Relaxed structures: LiTaOsSi

In LiTaOsSi, every Si atom was replaced by Ge, Sn or Pb. Each began in the structure of LiTaOsSi, and the atoms and the lattice relaxed within its symmetry.

LiTaOsSi (F-43m), relaxed in PBEsol (VASP):
{"group": "F-43m", "cell": {"a": 6.023}, "sites": [["Li", "4a", 0, 0, 0], ["Os", "4b", 0, 0, 0.5], ["Si", "4d", 0.25, 0.25, 0.75], ["Ta", "4c", 0.25, 0.25, 0.25]]}

LiTaOsSi (F-43m), relaxed in LDA (Quantum ESPRESSO):
{"group": "F-43m", "cell": {"a": 5.98}, "sites": [["Li", "4a", 0, 0, 0], ["Os", "4b", 0, 0, 0.5], ["Si", "4d", 0.25, 0.25, 0.75], ["Ta", "4c", 0.25, 0.25, 0.25]]}

LiTaOsSi (F-43m), relaxed in MS0 (VASP):
{"group": "F-43m", "cell": {"a": 6.01}, "sites": [["Li", "4a", 0, 0, 0], ["Os", "4b", 0, 0, 0.5], ["Si", "4d", 0.25, 0.25, 0.75], ["Ta", "4c", 0.25, 0.25, 0.25]]}

LiTaOsSi (F-43m), relaxed in MS2 (GPAW):
{"group": "F-43m", "cell": {"a": 6.021}, "sites": [["Li", "4a", 0, 0, 0], ["Os", "4b", 0, 0, 0.5], ["Si", "4d", 0.25, 0.25, 0.75], ["Ta", "4c", 0.25, 0.25, 0.25]]}

LiTaOsGe (F-43m), relaxed in PBEsol (VASP):
{"group": "F-43m", "cell": {"a": 6.092}, "sites": [["Ge", "4d", 0.25, 0.25, 0.75], ["Li", "4a", 0, 0, 0], ["Os", "4b", 0, 0, 0.5], ["Ta", "4c", 0.25, 0.25, 0.25]]}

LiTaOsGe (F-43m), relaxed in LDA (Quantum ESPRESSO):
{"group": "F-43m", "cell": {"a": 6.044}, "sites": [["Ge", "4d", 0.25, 0.25, 0.75], ["Li", "4a", 0, 0, 0], ["Os", "4b", 0, 0, 0.5], ["Ta", "4c", 0.25, 0.25, 0.25]]}

LiTaOsGe (F-43m), relaxed in MS0 (VASP):
{"group": "F-43m", "cell": {"a": 6.067}, "sites": [["Ge", "4d", 0.25, 0.25, 0.75], ["Li", "4a", 0, 0, 0], ["Os", "4b", 0, 0, 0.5], ["Ta", "4c", 0.25, 0.25, 0.25]]}

LiTaOsGe (F-43m), relaxed in MS2 (GPAW):
{"group": "F-43m", "cell": {"a": 6.082}, "sites": [["Ge", "4d", 0.25, 0.25, 0.75], ["Li", "4a", 0, 0, 0], ["Os", "4b", 0, 0, 0.5], ["Ta", "4c", 0.25, 0.25, 0.25]]}

LiTaOsSn (F-43m), relaxed in r2SCAN (VASP):
{"group": "F-43m", "cell": {"a": 6.321}, "sites": [["Li", "4a", 0, 0, 0], ["Os", "4b", 0, 0, 0.5], ["Sn", "4d", 0.25, 0.25, 0.75], ["Ta", "4c", 0.25, 0.25, 0.25]]}

LiTaOsSn (F-43m), relaxed in LDA (Quantum ESPRESSO):
{"group": "F-43m", "cell": {"a": 6.242}, "sites": [["Li", "4a", 0, 0, 0], ["Os", "4b", 0, 0, 0.5], ["Sn", "4d", 0.25, 0.25, 0.75], ["Ta", "4c", 0.25, 0.25, 0.25]]}

LiTaOsSn (F-43m), relaxed in MS2 (GPAW):
{"group": "F-43m", "cell": {"a": 6.283}, "sites": [["Li", "4a", 0, 0, 0], ["Os", "4b", 0, 0, 0.5], ["Sn", "4d", 0.25, 0.25, 0.75], ["Ta", "4c", 0.25, 0.25, 0.25]]}

LiTaOsPb (F-43m), relaxed in PBEsol (VASP):
{"group": "F-43m", "cell": {"a": 6.377}, "sites": [["Li", "4a", 0, 0, 0], ["Os", "4b", 0, 0, 0.5], ["Pb", "4d", 0.25, 0.25, 0.75], ["Ta", "4c", 0.25, 0.25, 0.25]]}

LiTaOsPb (F-43m), relaxed in LDA (Quantum ESPRESSO):
{"group": "F-43m", "cell": {"a": 6.326}, "sites": [["Li", "4a", 0, 0, 0], ["Os", "4b", 0, 0, 0.5], ["Pb", "4d", 0.25, 0.25, 0.75], ["Ta", "4c", 0.25, 0.25, 0.25]]}

LiTaOsPb (F-43m), relaxed in MS0 (VASP):
{"group": "F-43m", "cell": {"a": 6.361}, "sites": [["Li", "4a", 0, 0, 0], ["Os", "4b", 0, 0, 0.5], ["Pb", "4d", 0.25, 0.25, 0.75], ["Ta", "4c", 0.25, 0.25, 0.25]]}

LiTaOsPb (F-43m), relaxed in MS2 (GPAW):
{"group": "F-43m", "cell": {"a": 6.363}, "sites": [["Li", "4a", 0, 0, 0], ["Os", "4b", 0, 0, 0.5], ["Pb", "4d", 0.25, 0.25, 0.75], ["Ta", "4c", 0.25, 0.25, 0.25]]}

LiTaOsGe (F-43m), held on the lattice of LiTaOsSi, relaxed in r2SCAN (VASP):
{"group": "F-43m", "cell": {"a": 6.045}, "sites": [["Ge", "4d", 0.25, 0.25, 0.75], ["Li", "4a", 0, 0, 0], ["Os", "4b", 0, 0, 0.5], ["Ta", "4c", 0.25, 0.25, 0.25]]}

LiTaOsGe (F-43m), held on the lattice of LiTaOsSi, relaxed in PBEsol (VASP):
{"group": "F-43m", "cell": {"a": 6.023}, "sites": [["Ge", "4d", 0.25, 0.25, 0.75], ["Li", "4a", 0, 0, 0], ["Os", "4b", 0, 0, 0.5], ["Ta", "4c", 0.25, 0.25, 0.25]]}

LiTaOsGe (F-43m), held on the lattice of LiTaOsSi, relaxed in LDA (Quantum ESPRESSO):
{"group": "F-43m", "cell": {"a": 5.98}, "sites": [["Ge", "4d", 0.25, 0.25, 0.75], ["Li", "4a", 0, 0, 0], ["Os", "4b", 0, 0, 0.5], ["Ta", "4c", 0.25, 0.25, 0.25]]}

LiTaOsGe (F-43m), held on the lattice of LiTaOsSi, relaxed in MS0 (VASP):
{"group": "F-43m", "cell": {"a": 6.01}, "sites": [["Ge", "4d", 0.25, 0.25, 0.75], ["Li", "4a", 0, 0, 0], ["Os", "4b", 0, 0, 0.5], ["Ta", "4c", 0.25, 0.25, 0.25]]}

LiTaOsGe (F-43m), held on the lattice of LiTaOsSi, relaxed in MS2 (GPAW):
{"group": "F-43m", "cell": {"a": 6.021}, "sites": [["Ge", "4d", 0.25, 0.25, 0.75], ["Li", "4a", 0, 0, 0], ["Os", "4b", 0, 0, 0.5], ["Ta", "4c", 0.25, 0.25, 0.25]]}
